Relaxed structures: InGa2AlO6

In InGa2AlO6, one Ga atom in 6 (site 1 of 2) was replaced by Si, Co or Cd. All runs used one cell of 30 atoms, in which the atoms and the lattice relaxed.

Si substituting for Ga (site 1 of 2) in InGa2AlO6 (Cm), 1 in 6, relaxed in PBEsol:
30
Lattice="-3.0723 -5.9448 -0.0088 1.5348 -4.5207 -6.0927 4.6056 -1.422 6.0832" pbc="T T T"
Ga 1.514 -5.984 -5.019
In 0.003 -8.998 -4.217
O 1.52 -4.464 -3.987
O 1.526 -7.469 -3.88
O -0.023 -8.671 -2.034
O 0.002 -2.749 -2.036
Al 1.553 -7.341 -1.923
O 0.014 -6.233 -1.852
O 3.073 -6.223 -1.933
Al -1.533 -7.34 -1.836
Ga 3.065 -4.484 -1.283
Ga 0.011 -4.481 -1.239
O 1.514 -10.35 -0.239
O -1.534 -4.41 -0.224
O 1.549 -4.434 -0.227
O 1.531 -1.564 0.046
O 1.69 -7.502 0.089
O 4.453 -7.496 0.096
Si 3.069 -7.434 1.037
Ga 0.02 -7.425 1.054
O 3.071 -6.048 1.91
In 1.535 -4.49 1.864
In 4.599 -4.479 1.865
O 3.066 -8.736 2.089
O 0.012 -5.918 2.092
O 3.08 -2.977 2.202
O 1.553 -4.191 4.043
O 1.515 -7.669 4.237
Al 3.05 -2.836 4.18
Ga 1.525 -5.914 4.847

Co substituting for Ga (site 1 of 2) in InGa2AlO6 (Cm), 1 in 6, spin-polarized, relaxed in PBEsol:
30
Lattice="-3.0965 -5.928 0.0093 1.5483 -4.49 -6.0316 4.6453 -1.4383 6.0412" pbc="T T T"
Ga 1.541 -5.967 -4.984
In -0.001 -8.975 -4.145
O 1.541 -4.456 -3.952
O 1.541 -7.45 -3.833
O 0.004 -8.684 -1.975
O -0.008 -2.753 -1.99
Al 1.552 -7.321 -1.855
O -0.002 -6.2 -1.879
O 3.097 -6.196 -1.897
Al -1.548 -7.324 -1.846
Ga -0.002 -4.475 -1.227
Ga 3.097 -4.481 -1.224
O 1.551 -10.34 -0.206
O -1.547 -4.409 -0.21
O 1.546 -4.419 -0.219
O 1.551 -7.47 0.035
O 4.644 -7.466 0.035
O 1.547 -1.546 0.035
Ga 0.006 -7.398 1.055
Co 3.098 -7.417 1.079
In 1.546 -4.454 1.873
In 4.649 -4.465 1.877
O 3.095 -5.875 2.042
O 0.01 -5.884 2.082
O 3.101 -8.911 2.217
O 3.101 -2.953 2.197
O 1.553 -4.19 4.042
O 1.552 -7.634 4.163
Al 3.093 -2.828 4.176
Ga 1.551 -5.906 4.816

Cd substituting for Ga (site 1 of 2) in InGa2AlO6 (Cm), 1 in 6, spin-polarized, relaxed in PBEsol:
30
Lattice="-3.1263 -5.93 -0.0268 1.5666 -4.5299 -6.141 4.6952 -1.4051 6.1149" pbc="T T T"
Ga 1.592 -6.013 -5.138
In -0.008 -9.021 -4.249
O 1.553 -4.511 -4.104
O 1.555 -7.472 -3.94
O -1.546 -7.601 -3.816
O 0.025 -8.75 -2.073
Al 1.549 -7.357 -1.963
O -0.013 -6.21 -1.973
O 0.039 -2.77 -2.005
Al -1.561 -7.379 -1.927
O 3.13 -6.207 -1.933
Ga -0.006 -4.493 -1.253
Ga 3.137 -4.497 -1.219
O 1.582 -10.406 -0.238
O 4.861 -7.519 -0.159
O 1.565 -4.476 -0.22
O -1.566 -4.42 -0.236
O 1.396 -7.528 -0.14
O 1.572 -1.566 -0.009
Ga -0.022 -7.38 0.993
Cd 3.134 -7.298 1.02
In 1.562 -4.416 1.903
In 4.708 -4.446 1.92
O 0.014 -5.86 2.01
O 3.134 -2.894 2.226
O 3.123 -5.709 2.366
O 1.589 -7.585 4.138
O 1.515 -4.143 4.095
Al 3.148 -2.778 4.166
Ga 1.578 -5.865 4.851
